Relaxed structures: Zr2TiNiSi4

In Zr2TiNiSi4, every Ni atom was replaced by Pd or Pt. Each began in the structure of Zr2TiNiSi4, and the atoms and the lattice relaxed within its symmetry.

Zr2TiNiSi4 (Pm), relaxed in PBEsol:
{"group": "Pm", "cell": {"a": 5.107, "b": 3.87, "c": 6.281, "beta": 102.47}, "sites": [["Ni", "1b", 0.4669, 0.5, 0.6074], ["Si", "1a", 0.2242, 0, 0.5222], ["Si", "1a", 0.2719, 0, 0.9336], ["Si", "1b", 0.5736, 0.5, 0.0083], ["Si", "1b", 0.9333, 0.5, 0.5954], ["Ti", "1a", 0.7623, 0, 0.8154], ["Zr", "1a", 0.6589, 0, 0.323], ["Zr", "1b", 0.1089, 0.5, 0.1948]]}

Zr2TiNiSi4 (Pm), relaxed in r2SCAN:
{"group": "Pm", "cell": {"a": 5.172, "b": 3.736, "c": 6.435, "beta": 96.36}, "sites": [["Ni", "1b", 0.434, 0.5, 0.6391], ["Si", "1a", 0.1792, 0, 0.519], ["Si", "1a", 0.3216, 0, 0.9098], ["Si", "1b", 0.6075, 0.5, 0.0164], ["Si", "1b", 0.8824, 0.5, 0.5721], ["Ti", "1a", 0.8219, 0, 0.8224], ["Zr", "1a", 0.6367, 0, 0.3239], ["Zr", "1b", 0.1167, 0.5, 0.1973]]}

Zr2TiPdSi4 (Pm), relaxed in PBEsol:
{"group": "Pm", "cell": {"a": 5.163, "b": 3.761, "c": 6.531, "beta": 92.9}, "sites": [["Pd", "1b", 0.4022, 0.5, 0.6526], ["Si", "1a", 0.1539, 0, 0.4891], ["Si", "1a", 0.3455, 0, 0.9256], ["Si", "1b", 0.6293, 0.5, 0.0301], ["Si", "1b", 0.8696, 0.5, 0.5677], ["Ti", "1a", 0.8471, 0, 0.8259], ["Zr", "1a", 0.6353, 0, 0.3228], ["Zr", "1b", 0.1171, 0.5, 0.1861]]}

Zr2TiPdSi4 (Pm), relaxed in r2SCAN:
{"group": "Pm", "cell": {"a": 5.156, "b": 3.752, "c": 6.704, "beta": 91.03}, "sites": [["Pd", "1b", 0.3851, 0.5, 0.655], ["Si", "1a", 0.1458, 0, 0.4827], ["Si", "1a", 0.3608, 0, 0.9307], ["Si", "1b", 0.636, 0.5, 0.0317], ["Si", "1b", 0.8609, 0.5, 0.5672], ["Ti", "1a", 0.8625, 0, 0.8268], ["Zr", "1a", 0.6327, 0, 0.3209], ["Zr", "1b", 0.1163, 0.5, 0.185]]}

Zr2TiPtSi4 (Pm), relaxed in PBEsol:
{"group": "Pm", "cell": {"a": 5.23, "b": 3.804, "c": 6.409, "beta": 96.93}, "sites": [["Pt", "1b", 0.4388, 0.5, 0.6244], ["Si", "1a", 0.1644, 0, 0.5072], ["Si", "1a", 0.316, 0, 0.9237], ["Si", "1b", 0.6081, 0.5, 0.0227], ["Si", "1b", 0.8969, 0.5, 0.5775], ["Ti", "1a", 0.8206, 0, 0.8266], ["Zr", "1a", 0.6406, 0, 0.3244], ["Zr", "1b", 0.1144, 0.5, 0.1936]]}

Zr2TiPtSi4 (Pm), held on the lattice of Zr2TiNiSi4, relaxed in PBEsol:
{"group": "Pm", "cell": {"a": 5.107, "b": 3.871, "c": 6.28, "beta": 102.48}, "sites": [["Pt", "1b", 0.4625, 0.5, 0.6048], ["Si", "1a", 0.1881, 0, 0.5065], ["Si", "1a", 0.2825, 0, 0.9361], ["Si", "1b", 0.5779, 0.5, 0.0152], ["Si", "1b", 0.9434, 0.5, 0.6022], ["Ti", "1a", 0.7843, 0, 0.8273], ["Zr", "1a", 0.6564, 0, 0.3236], ["Zr", "1b", 0.1049, 0.5, 0.1842]]}

Zr2TiPtSi4 (Pm), held on the lattice of Zr2TiNiSi4, relaxed in r2SCAN:
{"group": "Pm", "cell": {"a": 5.172, "b": 3.736, "c": 6.435, "beta": 96.39}, "sites": [["Pt", "1b", 0.4354, 0.5, 0.6282], ["Si", "1a", 0.1601, 0, 0.5078], ["Si", "1a", 0.3221, 0, 0.9218], ["Si", "1b", 0.6106, 0.5, 0.0225], ["Si", "1b", 0.8935, 0.5, 0.576], ["Ti", "1a", 0.8261, 0, 0.827], ["Zr", "1a", 0.6382, 0, 0.3226], ["Zr", "1b", 0.114, 0.5, 0.1941]]}
